Crystal record: Zn2GeP2Br2 (C2)

Zn2GeP2Br2 was modelled from Zn2GeP2I2 (C2; itself made from HgGa2Se4 by substitution) by replacing I by Br.

How was it computed?
The geometry is from PBE (VASP, 500 eV cutoff) under symmetry constraints. Single-point runs followed with the hybrid HSE06@PBE (GPAW). Values from the machine-learned potential PET-OMat-S+D3(BJ) follow a separate relaxation.

Computing times, on virtual CPUs of a shared server
Method | k-points | One run
PBE (VASP) | 5×5×7 | not given
HSE06@PBE (GPAW) | 3×3×4 | 2.2 min on 2 CPUs
PET-OMat-S+D3(BJ) | n/a | under 1 s on 1 CPU
One run is the wall time to compute the 7-atom cell from scratch, at fixed geometry with those k-points, plus any analysis of its bands, orbitals and charges, which differs between methods.

The formation energy's elemental references include the Br2 molecule and orthorhombic P.

Where are the atoms?
The crystal is monoclinic, C2 (No. 5), with a = 7.762 Å, b = 11.445 Å, c = 5.502 Å, β = 132.6°. Its sites are P 4c (0.266, 0.3684, 0.045); Zn 2b (0, 0.3103, 1/2), 2a (0, 0.9762, 0); Ge 2a (0, 0.4749, 0); Br 4c (0.263, 0.1259, 0.521). Zn has 2 Br at 2.72 to 2.88 and 2 P at 2.31 to 2.35 Å; Ge has 2 Br at 2.60 and 2 P at 2.26 Å.

What is known of its stability?
At 0 K, PET-OMat-S+D3(BJ) finds no imaginary vibration in a supercell of 56 atoms.

What does the calculation predict?
Band gap (eV): PBE gives 0.63, HSE06@PBE gives 1.22
Formation energy (eV/atom): PBE gives −0.253, PET-OMat-S+D3(BJ) gives −0.282
Volume per atom (Å³): PBE gives 25.70, PET-OMat-S+D3(BJ) gives 23.66
Bulk modulus (GPa): PET-OMat-S+D3(BJ) gives 29
Harmonic-mean electron mass (m_e): PBE gives 0.402

In PBE the gap is indirect.